Relaxed structures: Ag2CuIn

Biaxial strain was applied to Ag2CuIn in the (0001) plane. Positive strain is tensile. The atoms and the rest of the lattice relaxed, so that the only stress is the imposed one.

Ag2CuIn (P3m1), unstable to distortion according to a learned potential, relaxed in PBEsol (GPAW):
{"group": "P3m1", "cell": {"a": 2.976, "c": 17.676}, "sites": [["Ag", "1a", 0, 0, 0.2031], ["Ag", "1a", 0, 0, 0.9317], ["Ag", "1c", "2/3", "1/3", 0.3319], ["Ag", "1c", "2/3", "1/3", 0.803], ["Cu", "1a", 0, 0, 0.4471], ["Cu", "1c", "2/3", "1/3", 0.5477], ["In", "1a", 0, 0, 0.668], ["In", "1c", "2/3", "1/3", 0.0674]]}

Ag2CuIn (P3m1), -1.5% biaxial strain in the (0001) plane, relaxed in PBEsol (GPAW):
{"group": "P3m1", "cell": {"a": 2.931, "c": 17.96}, "sites": [["Ag", "1a", 0, 0, 0.2032], ["Ag", "1a", 0, 0, 0.9313], ["Ag", "1c", "2/3", "1/3", 0.3318], ["Ag", "1c", "2/3", "1/3", 0.8032], ["Cu", "1a", 0, 0, 0.4471], ["Cu", "1c", "2/3", "1/3", 0.5478], ["In", "1a", 0, 0, 0.6683], ["In", "1c", "2/3", "1/3", 0.0673]]}

Ag2CuIn (P3m1), -0.75% biaxial strain in the (0001) plane, relaxed in PBEsol (GPAW):
{"group": "P3m1", "cell": {"a": 2.953, "c": 17.817}, "sites": [["Ag", "1a", 0, 0, 0.203], ["Ag", "1a", 0, 0, 0.9316], ["Ag", "1c", "2/3", "1/3", 0.3318], ["Ag", "1c", "2/3", "1/3", 0.8032], ["Cu", "1a", 0, 0, 0.447], ["Cu", "1c", "2/3", "1/3", 0.5478], ["In", "1a", 0, 0, 0.6682], ["In", "1c", "2/3", "1/3", 0.0674]]}

Ag2CuIn (P3m1), +0.75% biaxial strain in the (0001) plane, relaxed in PBEsol (GPAW):
{"group": "P3m1", "cell": {"a": 2.998, "c": 17.538}, "sites": [["Ag", "1a", 0, 0, 0.203], ["Ag", "1a", 0, 0, 0.9319], ["Ag", "1c", "2/3", "1/3", 0.3321], ["Ag", "1c", "2/3", "1/3", 0.803], ["Cu", "1a", 0, 0, 0.4472], ["Cu", "1c", "2/3", "1/3", 0.5476], ["In", "1a", 0, 0, 0.6679], ["In", "1c", "2/3", "1/3", 0.0674]]}

Ag2CuIn (P3m1), +1.5% biaxial strain in the (0001) plane, relaxed in PBEsol (GPAW):
{"group": "P3m1", "cell": {"a": 3.02, "c": 17.422}, "sites": [["Ag", "1a", 0, 0, 0.2029], ["Ag", "1a", 0, 0, 0.932], ["Ag", "1c", "2/3", "1/3", 0.3322], ["Ag", "1c", "2/3", "1/3", 0.8029], ["Cu", "1a", 0, 0, 0.4473], ["Cu", "1c", "2/3", "1/3", 0.5475], ["In", "1a", 0, 0, 0.6677], ["In", "1c", "2/3", "1/3", 0.0675]]}

Ag2CuIn (P3m1), +1.5% biaxial strain in the (0001) plane, other dimensions held, relaxed in PBEsol (GPAW):
{"group": "P3m1", "cell": {"a": 3.02, "c": 17.674}, "sites": [["Ag", "1a", 0, 0, 0.2034], ["Ag", "1a", 0, 0, 0.9316], ["Ag", "1c", "2/3", "1/3", 0.3323], ["Ag", "1c", "2/3", "1/3", 0.803], ["Cu", "1a", 0, 0, 0.4473], ["Cu", "1c", "2/3", "1/3", 0.5473], ["In", "1a", 0, 0, 0.6676], ["In", "1c", "2/3", "1/3", 0.0675]]}
